Zr2Ni4InGa (P-3m1)

The starting structure is a calculated one from the Open Quantum Materials Database.

Method
We optimised the atoms and lattice with plane-wave r2SCAN in our DFT code, keeping the symmetry. We then ran the hybrid HSE06 (our DFT code) on the result. For comparison we relaxed it with PBEsol (our DFT code) and the machine-learned potential MACE-MPA-0.

Computing times, on virtual CPUs of a shared AMD EPYC server
Method | k-points | One run
r2SCAN (our DFT code) | 11×11×5 | 75 s on 1 CPU
r2SCAN (VASP) | 11×11×5 | not given
PBEsol (our DFT code) | 11×11×5 | 51 s on 1 CPU
r2SCAN (our DFT code, second run) | 11×11×5 | 46 s on 1 CPU
HSE06 (our DFT code) | 10×10×5 | 71 s on 8 CPUs
MACE-MPA-0 | n/a | under 1 s on 1 CPU
One run is the wall time to compute the 8-atom cell from scratch, at fixed geometry with those k-points, plus any analysis of its bands, orbitals and charges, which differs between methods.

The properties listed below are for a state with no moment on Ni. HSE06 tends to make a metal's bands too wide and its moments too large, so a GGA is often nearer to measurement. The density of states is a broadened average over interpolated bands, and can be 20% or more from the value at the Fermi level itself.

Structure
{"space_group": "P-3m1 (No. 164)", "abc_angstrom": [4.174, 4.174, 8.04], "angles": [90, 90, 120], "sites": [["Ni", "2d", 0.6667, 0.3333, 0.4167], ["Ni", "2d", 0.6667, 0.3333, 0.0946], ["Ga", "1b", 0, 0, 0.5], ["Zr", "2d", 0.3333, 0.6667, 0.2562], ["In", "1a", 0, 0, 0]]}

Properties
Formation energy (eV/atom): r2SCAN gives −0.500, PBEsol gives −0.511, MACE-MPA-0 gives −0.496
Volume per atom (Å³): r2SCAN gives 15.16, PBEsol gives 14.90, MACE-MPA-0 gives 15.51
Bulk modulus (GPa): PBEsol gives 160, MACE-MPA-0 gives 147
Density of states at E_F (states/eV per atom): r2SCAN gives 0.61, HSE06 gives 0.50, PBEsol gives 0.64
Shear modulus (GPa): PBEsol gives 61, MACE-MPA-0 gives 63
Debye temperature from elasticity (K): PBEsol gives 367, MACE-MPA-0 gives 373

It has no band gap in r2SCAN, and the states at the Fermi level are mainly Ni d and Zr d. It has none in HSE06 either.

Stability
At 0 K, PBEsol finds no imaginary vibration at the zone centre.